Relaxed structures: Sc3AlN4

Biaxial strain was applied to Sc3AlN4 in the (001) plane. Positive strain is tensile. Indices refer to the conventional cell of the ordered crystal (Cmmm). On the cubic axes of the simpler crystal in which Al and Sc aren't told apart, (001) is of the type {110}. The atoms and the rest of the lattice relaxed, so that the only stress is the imposed one.

Sc3AlN4 (Cmmm), relaxed in RPBE (SIESTA):
{"group": "Cmmm", "cell": {"a": 6.266, "b": 8.939, "c": 3.144}, "sites": [["Al", "2d", 0, 0, 0.5], ["N", "4g", 0.2366, 0, 0], ["N", "4j", 0, 0.2472, 0.5], ["Sc", "2c", 0, 0.5, 0.5], ["Sc", "4e", 0.25, 0.25, 0]]}

Sc3AlN4 (Cmmm), -1.6% biaxial strain in the (001) plane, relaxed in PBEsol (VASP):
{"group": "Cmmm", "cell": {"a": 6.075, "b": 8.663, "c": 3.125}, "sites": [["Al", "2d", 0, 0, 0.5], ["N", "4g", 0.238, 0, 0], ["N", "4j", 0, 0.245, 0.5], ["Sc", "2c", 0, 0.5, 0.5], ["Sc", "4e", 0.25, 0.25, 0]]}

Sc3AlN4 (Cmmm), -1.6% biaxial strain in the (001) plane, relaxed in RPBE (SIESTA):
{"group": "Cmmm", "cell": {"a": 6.167, "b": 8.796, "c": 3.168}, "sites": [["Al", "2d", 0, 0, 0.5], ["N", "4g", 0.2381, 0, 0], ["N", "4j", 0, 0.2452, 0.5], ["Sc", "2c", 0, 0.5, 0.5], ["Sc", "4e", 0.25, 0.25, 0]]}

Sc3AlN4 (Cmmm), -0.8% biaxial strain in the (001) plane, relaxed in PBEsol (VASP):
{"group": "Cmmm", "cell": {"a": 6.125, "b": 8.733, "c": 3.112}, "sites": [["Al", "2d", 0, 0, 0.5], ["N", "4g", 0.2374, 0, 0], ["N", "4j", 0, 0.2458, 0.5], ["Sc", "2c", 0, 0.5, 0.5], ["Sc", "4e", 0.25, 0.25, 0]]}

Sc3AlN4 (Cmmm), -0.8% biaxial strain in the (001) plane, relaxed in RPBE (SIESTA):
{"group": "Cmmm", "cell": {"a": 6.217, "b": 8.867, "c": 3.155}, "sites": [["Al", "2d", 0, 0, 0.5], ["N", "4g", 0.2374, 0, 0], ["N", "4j", 0, 0.2461, 0.5], ["Sc", "2c", 0, 0.5, 0.5], ["Sc", "4e", 0.25, 0.25, 0]]}

Sc3AlN4 (Cmmm), +0.8% biaxial strain in the (001) plane, relaxed in PBEsol (VASP):
{"group": "Cmmm", "cell": {"a": 6.224, "b": 8.874, "c": 3.088}, "sites": [["Al", "2d", 0, 0, 0.5], ["N", "4g", 0.236, 0, 0], ["N", "4j", 0, 0.2477, 0.5], ["Sc", "2c", 0, 0.5, 0.5], ["Sc", "4e", 0.25, 0.25, 0]]}

Sc3AlN4 (Cmmm), +0.8% biaxial strain in the (001) plane, relaxed in RPBE (SIESTA):
{"group": "Cmmm", "cell": {"a": 6.317, "b": 9.01, "c": 3.133}, "sites": [["Al", "2d", 0, 0, 0.5], ["N", "4g", 0.2358, 0, 0], ["N", "4j", 0, 0.2482, 0.5], ["Sc", "2c", 0, 0.5, 0.5], ["Sc", "4e", 0.25, 0.25, 0]]}

Sc3AlN4 (Cmmm), +1.6% biaxial strain in the (001) plane, relaxed in PBEsol (VASP):
{"group": "Cmmm", "cell": {"a": 6.273, "b": 8.944, "c": 3.077}, "sites": [["Al", "2d", 0, 0, 0.5], ["N", "4g", 0.2352, 0, 0], ["N", "4j", 0, 0.2488, 0.5], ["Sc", "2c", 0, 0.5, 0.5], ["Sc", "4e", 0.25, 0.25, 0]]}

Sc3AlN4 (Cmmm), +1.6% biaxial strain in the (001) plane, relaxed in RPBE (SIESTA):
{"group": "Cmmm", "cell": {"a": 6.368, "b": 9.082, "c": 3.124}, "sites": [["Al", "2d", 0, 0, 0.5], ["N", "4g", 0.2349, 0, 0], ["N", "4j", 0, 0.2493, 0.5], ["Sc", "2c", 0, 0.5, 0.5], ["Sc", "4e", 0.25, 0.25, 0]]}

Sc3AlN4 (Cmmm), +1.6% biaxial strain in the (001) plane, other dimensions held, relaxed in PBEsol (VASP):
{"group": "Cmmm", "cell": {"a": 6.273, "b": 8.944, "c": 3.1}, "sites": [["Al", "2d", 0, 0, 0.5], ["N", "4g", 0.2357, 0, 0], ["N", "4j", 0, 0.2484, 0.5], ["Sc", "2c", 0, 0.5, 0.5], ["Sc", "4e", 0.25, 0.25, 0]]}

Sc3AlN4 (Cmmm), +1.6% biaxial strain in the (001) plane, other dimensions held, relaxed in RPBE (SIESTA):
{"group": "Cmmm", "cell": {"a": 6.368, "b": 9.082, "c": 3.144}, "sites": [["Al", "2d", 0, 0, 0.5], ["N", "4g", 0.2354, 0, 0], ["N", "4j", 0, 0.249, 0.5], ["Sc", "2c", 0, 0.5, 0.5], ["Sc", "4e", 0.25, 0.25, 0]]}
